Relaxed structures: Fe4O3F5

In Fe4O3F5, every O atom was replaced by S or Se. Each began in the structure of Fe4O3F5, and the atoms and the lattice relaxed within its symmetry.

Fe4O3F5 (Cmcm), spin-polarized, not the ground state, relaxed in PBEsol:
{"group": "Cmcm", "cell": {"a": 7.14, "b": 6.436, "c": 11.422}, "sites": [["F", "4c", 0, 0.2903, 0.25], ["F", "16h", 0.2016, 0.006, 0.6258], ["Fe", "4a", 0, 0, 0], ["Fe", "4c", 0, 0.0357, 0.75], ["Fe", "8f", 0, 0.498, 0.6146], ["O", "4c", 0, 0.3282, 0.75], ["O", "8f", 0, 0.2937, 0.0005]]}
